Relaxed structures: Mg14MnBi

In Mg14MnBi, one Mg atom in 42 (next to 2 Bi and 10 Mg) was replaced by Ca or Cd. All runs used one cell of 48 atoms, in which the atoms and the lattice relaxed.

Mg14MnBi (P-6m2), spin-polarized, relaxed in PBEsol:
{"group": "P-6m2", "cell": {"a": 6.331, "c": 10.154}, "sites": [["Bi", "1d", "1/3", "2/3", 0.5], ["Mg", "2g", 0, 0, 0.2514], ["Mg", "3j", 0.3307, 0.1653, 0], ["Mg", "3k", 0.3343, 0.1672, 0.5], ["Mg", "6n", 0.0042, 0.5021, 0.2386], ["Mn", "1c", "1/3", "2/3", 0]]}

Ca substituting for Mg (next to 2 Bi and 10 Mg) in Mg14MnBi (P-6m2), 1 in 42, spin-polarized, relaxed in r2SCAN:
{"group": "Amm2", "cell": {"a": 10.29, "b": 19.096, "c": 11.098}, "sites": [["Bi", "2b", 0.5, 0, 0.3328], ["Bi", "4e", 0.5, 0.1679, 0.8368], ["Ca", "2b", 0.5, 0, 0.8352], ["Mg", "2a", 0, 0, 0.831], ["Mg", "4c", 0.2445, 0, 0.6608], ["Mg", "4c", 0.2449, 0, 0.1619], ["Mg", "4d", 0, 0.0834, 0.0871], ["Mg", "4d", 0, 0.0838, 0.5803], ["Mg", "4d", 0, 0.1674, 0.3329], ["Mg", "4d", 0, 0.2494, 0.5839], ["Mg", "4e", 0.5, 0.0835, 0.575], ["Mg", "4e", 0.5, 0.0866, 0.0913], ["Mg", "4e", 0.5, 0.1683, 0.3335], ["Mg", "4e", 0.5, 0.2487, 0.5853], ["Mg", "8f", 0.2335, 0.0858, 0.9185], ["Mg", "8f", 0.2405, 0.0833, 0.4123], ["Mg", "8f", 0.241, 0.2493, 0.4187], ["Mg", "8f", 0.2431, 0.1645, 0.6692], ["Mg", "8f", 0.2486, 0.1684, 0.1681], ["Mn", "2a", 0, 0, 0.331], ["Mn", "4d", 0, 0.1682, 0.8326]]}

Ca substituting for Mg (next to 2 Bi and 10 Mg) in Mg14MnBi (P-6m2), 1 in 42, spin-polarized, relaxed in PBEsol:
{"group": "Amm2", "cell": {"a": 10.222, "b": 19.037, "c": 10.996}, "sites": [["Bi", "2b", 0.5, 0, 0.3341], ["Bi", "4e", 0.5, 0.1676, 0.8363], ["Ca", "2b", 0.5, 0, 0.838], ["Mg", "2a", 0, 0, 0.8303], ["Mg", "4c", 0.2428, 0, 0.1628], ["Mg", "4c", 0.2469, 0, 0.661], ["Mg", "4d", 0, 0.0833, 0.5814], ["Mg", "4d", 0, 0.0838, 0.0888], ["Mg", "4d", 0, 0.1679, 0.3323], ["Mg", "4d", 0, 0.25, 0.0845], ["Mg", "4e", 0.5, 0.0838, 0.5772], ["Mg", "4e", 0.5, 0.0864, 0.0916], ["Mg", "4e", 0.5, 0.1679, 0.3351], ["Mg", "4e", 0.5, 0.2485, 0.5852], ["Mg", "8f", 0.231, 0.0867, 0.9165], ["Mg", "8f", 0.2371, 0.0823, 0.411], ["Mg", "8f", 0.2384, 0.2497, 0.9171], ["Mg", "8f", 0.2394, 0.1649, 0.6701], ["Mg", "8f", 0.25, 0.1684, 0.1675], ["Mn", "2a", 0, 0, 0.3307], ["Mn", "4d", 0, 0.1686, 0.8329]]}

Cd substituting for Mg (next to 2 Bi and 10 Mg) in Mg14MnBi (P-6m2), 1 in 42, spin-polarized, relaxed in r2SCAN:
{"group": "Amm2", "cell": {"a": 10.179, "b": 19.197, "c": 11.004}, "sites": [["Bi", "2b", 0.5, 0, 0.0007], ["Bi", "4e", 0.5, 0.1715, 0.5003], ["Cd", "2b", 0.5, 0, 0.5003], ["Mg", "2a", 0, 0, 0.4992], ["Mg", "4c", 0.241, 0, 0.1656], ["Mg", "4c", 0.2519, 0, 0.6653], ["Mg", "4d", 0, 0.083, 0.7485], ["Mg", "4d", 0, 0.0835, 0.2508], ["Mg", "4d", 0, 0.1658, 0.9998], ["Mg", "4d", 0, 0.2495, 0.249], ["Mg", "4e", 0.5, 0.0828, 0.254], ["Mg", "4e", 0.5, 0.0837, 0.7459], ["Mg", "4e", 0.5, 0.1649, 0], ["Mg", "4e", 0.5, 0.2495, 0.2501], ["Mg", "8f", 0.2411, 0.2497, 0.9173], ["Mg", "8f", 0.2416, 0.1674, 0.667], ["Mg", "8f", 0.2424, 0.0827, 0.9156], ["Mg", "8f", 0.2449, 0.0835, 0.4184], ["Mg", "8f", 0.2505, 0.1659, 0.1677], ["Mn", "2a", 0, 0, 0.999], ["Mn", "4d", 0, 0.1666, 0.4993]]}

Cd substituting for Mg (next to 2 Bi and 10 Mg) in Mg14MnBi (P-6m2), 1 in 42, spin-polarized, relaxed in PBEsol:
{"group": "Amm2", "cell": {"a": 10.116, "b": 19.095, "c": 10.928}, "sites": [["Bi", "2b", 0.5, 0, 0.3327], ["Bi", "4e", 0.5, 0.1708, 0.833], ["Cd", "2b", 0.5, 0, 0.8337], ["Mg", "2a", 0, 0, 0.8332], ["Mg", "4c", 0.2376, 0, 0.1696], ["Mg", "4c", 0.2533, 0, 0.6683], ["Mg", "4d", 0, 0.0824, 0.5855], ["Mg", "4d", 0, 0.0841, 0.0827], ["Mg", "4d", 0, 0.1656, 0.3324], ["Mg", "4d", 0, 0.249, 0.085], ["Mg", "4e", 0.5, 0.0823, 0.0788], ["Mg", "4e", 0.5, 0.0839, 0.5875], ["Mg", "4e", 0.5, 0.165, 0.3342], ["Mg", "4e", 0.5, 0.2498, 0.083], ["Mg", "8f", 0.2378, 0.2492, 0.9149], ["Mg", "8f", 0.2385, 0.1673, 0.6679], ["Mg", "8f", 0.2395, 0.0819, 0.4169], ["Mg", "8f", 0.2419, 0.0842, 0.9142], ["Mg", "8f", 0.252, 0.1659, 0.1658], ["Mn", "2a", 0, 0, 0.3346], ["Mn", "4d", 0, 0.1663, 0.8337]]}
